Relaxed structures: CaAgGe2

The outermost plane of Ag on both faces of a (010) film of CaAgGe2 was replaced by Cu, Cd or Au. The film has 16 atoms in its cell. They relaxed, at the in-plane lattice that an earlier step gave it.

A (010) film of CaAgGe2, about 8 Å thick (on the ordered crystal's own axes), relaxed in PBEsol:
16
Lattice="9.2212 -0.0082 0 -0.9543 4.2408 0 0 0 19.3542" pbc="T T F"
Ge 0.019 2.226 6.336
Ge 2.402 2.836 6.33
Ag 4.194 1.016 6.619
Ca 6.531 3.822 6.687
Ca 1.779 0.426 8.577
Ge 5.83 1.408 8.623
Ge 8.23 1.997 8.577
Ag 3.864 3.18 8.554
Ge 2.437 2.825 10.732
Ag 4.402 1.052 10.8
Ge 0.037 2.235 10.777
Ca 6.488 3.807 10.777
Ca 1.736 0.411 12.667
Ag 4.073 3.216 12.735
Ge 5.865 1.396 13.024
Ge 8.248 2.007 13.018

A (010) film of CaAgGe2, about 8 Å thick (on the ordered crystal's own axes), with Cu for the outermost Ag, relaxed in PBEsol:
16
Lattice="9.2212 -0.0082 0 -0.9543 4.2408 0 0 0 19.6949" pbc="T T F"
Ge 0.125 2.268 6.55
Ge 2.563 2.857 6.598
Ca 6.537 3.815 6.825
Cu 4.082 0.974 6.988
Ge 5.819 1.398 8.615
Ge 8.236 1.993 8.735
Ca 1.781 0.424 8.788
Ag 3.872 3.174 8.849
Ag 4.394 1.058 10.846
Ca 6.486 3.808 10.907
Ge 0.031 2.24 10.96
Ge 2.448 2.835 11.079
Cu 4.185 3.258 12.707
Ca 1.73 0.417 12.87
Ge 5.704 1.375 13.097
Ge 8.142 1.965 13.145

A (010) film of CaAgGe2, about 8 Å thick (on the ordered crystal's own axes), with Cd for the outermost Ag, relaxed in PBEsol:
16
Lattice="9.2212 -0.0082 0 -0.9543 4.2408 0 0 0 19.6949" pbc="T T F"
Cd 4.303 1.017 6.317
Ge 0.033 2.238 6.491
Ge 2.409 2.813 6.677
Ca 6.578 3.824 6.798
Ge 5.793 1.393 8.611
Ge 8.232 2.002 8.741
Ca 1.813 0.439 8.781
Ag 3.841 3.168 8.86
Ag 4.426 1.065 10.835
Ca 6.454 3.794 10.913
Ge 0.035 2.231 10.954
Ge 2.474 2.839 11.084
Ca 1.689 0.408 12.897
Ge 5.857 1.42 13.018
Ge 8.234 1.995 13.204
Cd 3.964 3.215 13.378

A (010) film of CaAgGe2, about 8 Å thick (on the ordered crystal's own axes), with Au for the outermost Ag, relaxed in PBEsol:
16
Lattice="9.2212 -0.0082 0 -0.9543 4.2408 0 0 0 19.6949" pbc="T T F"
Ge 2.498 2.851 6.447
Ge 0.048 2.247 6.492
Au 4.196 1.008 6.841
Ca 6.471 3.807 6.821
Ca 1.786 0.429 8.724
Ge 8.257 2.012 8.726
Ge 5.854 1.408 8.77
Ag 3.873 3.175 8.788
Ag 4.394 1.058 10.907
Ge 2.413 2.825 10.925
Ge 0.01 2.221 10.969
Ca 6.481 3.804 10.971
Ca 1.796 0.426 12.874
Au 4.071 3.225 12.853
Ge 5.769 1.382 13.248
Ge 8.219 1.986 13.203
